Relaxed structures: Fe3Ga

In Fe3Ga, one Ga atom in 8 was replaced by Ti, V or Mo. All runs used one cell of 32 atoms, in which the atoms and the lattice relaxed.

Ti substituting for Ga in Fe3Ga (Fm-3m), 1 in 8, spin-polarized, relaxed in r2SCAN (doubtful):
{"group": "Fm-3m", "cell": {"a": 11.614}, "sites": [["Fe", "8c", 0.25, 0.25, 0.25], ["Fe", "24e", 0, 0, 0.2464], ["Fe", "32f", 0.1241, 0.1241, 0.3759], ["Fe", "32f", 0.1251, 0.1251, 0.1251], ["Ga", "4a", 0, 0, 0], ["Ga", "24d", 0, 0.25, 0.25], ["Ti", "4b", 0, 0, 0.5]]}

Ti substituting for Ga in Fe3Ga (Fm-3m), 1 in 8, spin-polarized, relaxed in PBEsol (doubtful):
{"group": "Fm-3m", "cell": {"a": 11.349}, "sites": [["Fe", "8c", 0.25, 0.25, 0.25], ["Fe", "24e", 0, 0, 0.248], ["Fe", "32f", 0.124, 0.124, 0.376], ["Fe", "32f", 0.125, 0.125, 0.125], ["Ga", "4a", 0, 0, 0], ["Ga", "24d", 0, 0.25, 0.25], ["Ti", "4b", 0, 0, 0.5]]}

Ti substituting for Ga in Fe3Ga (Fm-3m), 1 in 8, spin-polarized, relaxed in r2SCAN+rVV10 (doubtful):
{"group": "Fm-3m", "cell": {"a": 11.572}, "sites": [["Fe", "8c", 0.25, 0.25, 0.25], ["Fe", "24e", 0, 0, 0.2466], ["Fe", "32f", 0.1242, 0.1242, 0.3758], ["Fe", "32f", 0.1251, 0.1251, 0.1251], ["Ga", "4a", 0, 0, 0], ["Ga", "24d", 0, 0.25, 0.25], ["Ti", "4b", 0, 0, 0.5]]}

V substituting for Ga in Fe3Ga (Fm-3m), 1 in 8, spin-polarized, relaxed in r2SCAN (doubtful):
{"group": "Fm-3m", "cell": {"a": 11.589}, "sites": [["Fe", "8c", 0.25, 0.25, 0.25], ["Fe", "24e", 0, 0, 0.2468], ["Fe", "32f", 0.1224, 0.1224, 0.3776], ["Fe", "32f", 0.125, 0.125, 0.125], ["Ga", "4a", 0, 0, 0], ["Ga", "24d", 0, 0.25, 0.25], ["V", "4b", 0, 0, 0.5]]}

V substituting for Ga in Fe3Ga (Fm-3m), 1 in 8, spin-polarized, relaxed in PBEsol (doubtful):
{"group": "Fm-3m", "cell": {"a": 11.32}, "sites": [["Fe", "8c", 0.25, 0.25, 0.25], ["Fe", "24e", 0, 0, 0.248], ["Fe", "32f", 0.1222, 0.1222, 0.3778], ["Fe", "32f", 0.125, 0.125, 0.125], ["Ga", "4a", 0, 0, 0], ["Ga", "24d", 0, 0.25, 0.25], ["V", "4b", 0, 0, 0.5]]}

V substituting for Ga in Fe3Ga (Fm-3m), 1 in 8, spin-polarized, relaxed in r2SCAN+rVV10 (doubtful):
{"group": "Fm-3m", "cell": {"a": 11.546}, "sites": [["Fe", "8c", 0.25, 0.25, 0.25], ["Fe", "24e", 0, 0, 0.247], ["Fe", "32f", 0.1225, 0.1225, 0.3775], ["Fe", "32f", 0.125, 0.125, 0.125], ["Ga", "4a", 0, 0, 0], ["Ga", "24d", 0, 0.25, 0.25], ["V", "4b", 0, 0, 0.5]]}

Mo substituting for Ga in Fe3Ga (Fm-3m), 1 in 8, spin-polarized, relaxed in r2SCAN (doubtful):
{"group": "Fm-3m", "cell": {"a": 11.614}, "sites": [["Fe", "8c", 0.25, 0.25, 0.25], ["Fe", "24e", 0, 0, 0.2479], ["Fe", "32f", 0.1244, 0.1244, 0.3756], ["Fe", "32f", 0.1247, 0.1247, 0.1247], ["Ga", "4a", 0, 0, 0], ["Ga", "24d", 0, 0.25, 0.25], ["Mo", "4b", 0, 0, 0.5]]}

Mo substituting for Ga in Fe3Ga (Fm-3m), 1 in 8, spin-polarized, relaxed in PBEsol:
{"group": "Fm-3m", "cell": {"a": 11.346}, "sites": [["Fe", "8c", 0.25, 0.25, 0.25], ["Fe", "24e", 0, 0, 0.2473], ["Fe", "32f", 0.1242, 0.1242, 0.3758], ["Fe", "32f", 0.125, 0.125, 0.125], ["Ga", "4a", 0, 0, 0], ["Ga", "24d", 0, 0.25, 0.25], ["Mo", "4b", 0, 0, 0.5]]}

Mo substituting for Ga in Fe3Ga (Fm-3m), 1 in 8, spin-polarized, relaxed in r2SCAN+rVV10 (doubtful):
{"group": "Fm-3m", "cell": {"a": 11.565}, "sites": [["Fe", "8c", 0.25, 0.25, 0.25], ["Fe", "24e", 0, 0, 0.248], ["Fe", "32f", 0.1245, 0.1245, 0.3755], ["Fe", "32f", 0.1247, 0.1247, 0.1247], ["Ga", "4a", 0, 0, 0], ["Ga", "24d", 0, 0.25, 0.25], ["Mo", "4b", 0, 0, 0.5]]}
